Relaxed structures: HfTeS2

In a sheet of HfTeS2, every S atom was replaced by O or Se. Each began in the structure of HfTeS2, and the atoms and the in-plane lattice relaxed within its symmetry.

A sheet of HfTeO2, relaxed in PBE (Quantum ESPRESSO):
8
Lattice="4.3064 0 0 0 3.3623 0 0 0 18.9477" pbc="T T F"
Te 0.518 2.522 6.45
O 2.838 2.522 7.181
Hf 1.947 0.841 8.358
O 4.13 0.841 9.227
O 1.931 2.522 9.72
Hf 4.114 2.522 10.59
O 3.223 0.841 11.767
Te 1.237 0.841 12.498

A sheet of HfTeSe2, relaxed in PBE (Quantum ESPRESSO):
8
Lattice="5.4406 0 0 0 3.8488 0 0 0 19.9564" pbc="T T F"
Te 1.213 2.887 6.543
Se 3.794 2.887 7.059
Hf 2.472 0.962 8.489
Se 5.209 0.962 9.519
Se 2.449 2.887 10.437
Hf 5.186 2.887 11.467
Se 3.864 0.962 12.897
Te 1.004 0.962 13.414

A sheet of HfTeSe2, held on the lattice of HfTeS2, relaxed in PBE (Quantum ESPRESSO):
8
Lattice="5.1188 0 0 0 3.7641 0 0 0 19.6117" pbc="T T F"
Te 1.111 2.823 6.232
Se 3.646 2.823 6.856
Hf 2.312 0.941 8.26
Se 4.89 0.941 9.359
Se 2.314 2.823 10.253
Hf 4.893 2.823 11.352
Se 3.559 0.941 12.756
Te 0.975 0.941 13.38
